Hexagonal TiCu from first principles

This crystal was modelled from CoCu (P63/mmc; itself made from Co by substitution) by replacing Co by Ti.

Method
PBEsol: plane-wave DFT (Quantum ESPRESSO), gave the structure
SevenNet-l3i5: machine-learned potential, relaxed for itself

Computing times, on virtual CPUs of a shared server
Method | k-points | One run
PBEsol (Quantum ESPRESSO) | 16×16×4 | 3.8 min on 2 CPUs
r2SCAN (VASP) | 16×16×4 | not given
SevenNet-l3i5 | n/a | under 1 s on 1 CPU
One run is the wall time to compute the 4-atom cell from scratch, at fixed geometry with those k-points, plus any analysis of its bands, orbitals and charges, which differs between methods.

A machine-learned potential finds that this structure, once disturbed, distorts and gains at least 177 meV per atom. The density of states is a broadened average over interpolated bands, and can be 20% or more from the value at the Fermi level itself. The Fermi velocity is from interpolated bands, which at times puts it 10 to 20% too low.

Properties
Property | PBEsol | SevenNet-l3i5
Formation energy (eV/atom) | 0.088 | 0.158
Volume per atom (Å³) | 13.77 | 14.92
Density of states at E_F (states/eV per atom) | 1.11 | n/a
Highest phonon at Γ (cm⁻¹) | n/a | 172
Mean Fermi velocity (10⁵ m/s) | 2.9 | n/a

It has no band gap in PBEsol, and the states at the Fermi level are mainly Ti d. The force field EAM disagrees on the highest TO phonon at Γ, giving 284 cm⁻¹.

Stability
At 0 K, PBEsol in the program VASP finds no imaginary vibration at the zone centre, though SevenNet-l3i5 finds it unstable against strain. In PBEsol it is unstable against its elements.

Structure
data_TiCu
_symmetry_space_group_name_H-M 'P63/mmc'
_symmetry_Int_Tables_number 194
_cell_length_a 2.658
_cell_length_b 2.658
_cell_length_c 8.998
_cell_angle_alpha 90
_cell_angle_beta 90
_cell_angle_gamma 120
loop_
_atom_site_label
_atom_site_fract_x
_atom_site_fract_y
_atom_site_fract_z
Ti1 0.3333 0.6667 0.25
Cu1 0 0 0